Computed properties of NbV2Au3 (P4/mmm)

NbV2Au3 was modelled from NbV2Rh3 (P4/mmm) by replacing Rh by Au.

How was it computed?
r2SCAN: meta-GGA DFT (our DFT code), gave the structure
PBEsol: plane-wave DFT (our DFT code), relaxed for itself

Computing times, on virtual CPUs of a shared AMD EPYC server
Method | k-points | One run
r2SCAN (our DFT code) | 14×14×4 | 64 s on 1 CPU
PBEsol (our DFT code) | 14×14×4 | 41 s on 1 CPU
OFR2 (VASP) | 14×14×4 | not given
SCAN (VASP) | 14×14×4 | not given
HSE06 (our DFT code) | 11×11×3 | 39 s on 4 CPUs
RPA@r2SCAN (VASP) | n/a | not given
One run is the wall time to compute the 6-atom cell from scratch, at fixed geometry with those k-points, plus any analysis of its bands, orbitals and charges, which differs between methods. The RPA's time for a cell covers about twenty starts of its program, on the primitive cell and several k-meshes, which count as one run.

Bulk NbV2Au3 was computed without spin, since parallel spins gain little or nothing in it. At its relaxed geometry under PBEsol, an antiparallel start keeps its moments and ends about 15 meV per magnetic atom lower, which may be the k-mesh's error, so whether it is magnetic is left open. The plasma energy is the unscreened one, from the bands' slopes on the Fermi surface, which was sampled on a fine grid of its own, and not on the k-mesh. It is not the plasmon's energy, which is shifted by transitions between bands. Among metals that have been measured, Drude fits to optical data mostly come within 10% of such values for simple and noble metals. They are up to about 40% lower for transition metals and their compounds, and lower still for strongly correlated ones. The mean over directions is a root mean square, and can be far from the value in any one direction: here the values in the basal plane and along c differ by a factor of up to 1.5. Spin-orbit coupling can matter with Au: in tests on metals with 5d elements, it lowered the plasma energy by 5% typically and 17% at most. The resistivity is only the part that phonons cause in a perfect, ordered crystal, by the Boltzmann equation with harmonic phonons and no thermal expansion. In tests, half of 74 compounds measured 1.1 to 2 times r2SCAN's value, or 1.2 to 2.1 times PBEsol's, in part from their defects. A quarter measured more, carbides often several times as much, and a few about a third less than was computed. Spin-orbit coupling is left out, and can matter with Au: in tests with Ta, W, Re, Ir and Pt, leaving it out put the resistivity 4 to 36% low. The mean over directions is the inverse of the mean conductivity, and is near a polycrystal's value.

What does the calculation predict?
Property | r2SCAN | PBEsol
Formation energy (eV/atom) | 0.003 | −0.023
Volume per atom (Å³) | 15.92 | 15.56
Resistivity from phonons at 300 K (mean over directions), in μΩ cm | 24.1 | 22.8
Drude plasma energy (mean over directions), in eV | 5.65 | 5.84

It has no band gap in r2SCAN. It has none in HSE06 either. SCAN in the program VASP disagrees on the formation energy, giving −0.162 eV/atom.

What is known of its stability?
At 0 K, r2SCAN finds no imaginary vibration in a supercell of 300 atoms. The RPA's numerical error is about 5 meV per atom in a crystal with a clear gap and 15 in one without, or at times three times that, so it doesn't resolve smaller differences. In RPA@r2SCAN (VASP), at the r2SCAN geometry, this crystal's formation energy from the elements is −0.012 eV/atom.

Where are the atoms?
The crystal is tetragonal (P4/mmm). Its primitive cell in POSCAR format:
NbV2Au3
1.0
2.7799 0 0
0 2.7799 0
0 0 12.3573
V Nb Au
2 1 3
Direct
0 0 0.3393
0 0 0.6607
0 0 0
0.5 0.5 0.5
0.5 0.5 0.1796
0.5 0.5 0.8204